Relaxed structures: BiSbTe3

In BiSbTe3, every Te atom was replaced by S or Se. Each began in the structure of BiSbTe3, and the atoms and the lattice relaxed within its symmetry.

BiSbTe3 (Cc), unstable to distortion according to a learned potential, relaxed in PBEsol (VASP):
{"group": "Cc", "cell": {"a": 11.196, "b": 7.813, "c": 7.755, "beta": 108.57}, "sites": [["Bi", "4a", 0.1731, 0.3478, 0.691], ["Sb", "4a", 0.3242, 0.1533, 0.294], ["Te", "4a", 0.1463, 0.0407, 0.9558], ["Te", "4a", 0.3602, 0.4529, 0.0527], ["Te", "4a", 0.4962, 0.1102, 0.7565]]}

BiSbTe3 (Cc), unstable to distortion according to a learned potential, relaxed in revTPSS (VASP):
{"group": "Cc", "cell": {"a": 11.228, "b": 7.946, "c": 7.762, "beta": 107.31}, "sites": [["Bi", "4a", 0.173, 0.3505, 0.6935], ["Sb", "4a", 0.3243, 0.1495, 0.2904], ["Te", "4a", 0.1503, 0.0414, 0.9586], ["Te", "4a", 0.3561, 0.4516, 0.0497], ["Te", "4a", 0.4964, 0.1116, 0.7578]]}

BiSbTe3 (Cc), unstable to distortion according to a learned potential, relaxed in LDA (CP2K):
{"group": "Cc", "cell": {"a": 11.173, "b": 7.861, "c": 7.745, "beta": 108.48}, "sites": [["Bi", "4a", 0.1741, 0.352, 0.694], ["Sb", "4a", 0.3232, 0.1491, 0.2918], ["Te", "4a", 0.1453, 0.0423, 0.9534], ["Te", "4a", 0.3606, 0.4514, 0.0544], ["Te", "4a", 0.4968, 0.1104, 0.7564]]}

BiSbS3 (Cc), unstable to distortion according to a learned potential, relaxed in PBEsol (VASP):
{"group": "Cc", "cell": {"a": 9.988, "b": 7.295, "c": 6.977, "beta": 108.85}, "sites": [["Bi", "4a", 0.1799, 0.337, 0.6992], ["S", "4a", 0.1484, 0.0499, 0.9547], ["S", "4a", 0.3572, 0.4421, 0.0577], ["S", "4a", 0.4979, 0.0763, 0.7624], ["Sb", "4a", 0.3167, 0.1644, 0.276]]}

BiSbS3 (Cc), unstable to distortion according to a learned potential, relaxed in LDA (CP2K):
{"group": "Cc", "cell": {"a": 9.755, "b": 7.319, "c": 6.956, "beta": 108.63}, "sites": [["Bi", "4a", 0.1835, 0.3412, 0.7015], ["S", "4a", 0.1427, 0.0524, 0.9505], ["S", "4a", 0.3628, 0.4391, 0.0606], ["S", "4a", 0.4976, 0.0825, 0.7608], ["Sb", "4a", 0.3134, 0.1591, 0.2766]]}

BiSbSe3 (Cc), unstable to distortion according to a learned potential, relaxed in PBEsol (VASP):
{"group": "Cc", "cell": {"a": 10.49, "b": 7.452, "c": 7.256, "beta": 108.31}, "sites": [["Bi", "4a", 0.1754, 0.3455, 0.6967], ["Sb", "4a", 0.3219, 0.1544, 0.2849], ["Se", "4a", 0.1497, 0.039, 0.9561], ["Se", "4a", 0.3563, 0.4531, 0.054], ["Se", "4a", 0.4968, 0.1008, 0.7584]]}

BiSbSe3 (Cc), unstable to distortion according to a learned potential, relaxed in revTPSS (VASP):
{"group": "Cc", "cell": {"a": 10.473, "b": 7.541, "c": 7.298, "beta": 107.66}, "sites": [["Bi", "4a", 0.1767, 0.3468, 0.6979], ["Sb", "4a", 0.3207, 0.1529, 0.2823], ["Se", "4a", 0.1508, 0.042, 0.9575], ["Se", "4a", 0.3551, 0.45, 0.0525], ["Se", "4a", 0.4967, 0.0997, 0.7599]]}

BiSbSe3 (Cc), unstable to distortion according to a learned potential, relaxed in LDA (CP2K):
{"group": "Cc", "cell": {"a": 10.354, "b": 7.467, "c": 7.24, "beta": 108.45}, "sites": [["Bi", "4a", 0.1772, 0.3489, 0.6999], ["Sb", "4a", 0.3201, 0.151, 0.2833], ["Se", "4a", 0.1455, 0.0415, 0.9523], ["Se", "4a", 0.36, 0.4513, 0.0568], ["Se", "4a", 0.4972, 0.1028, 0.7578]]}
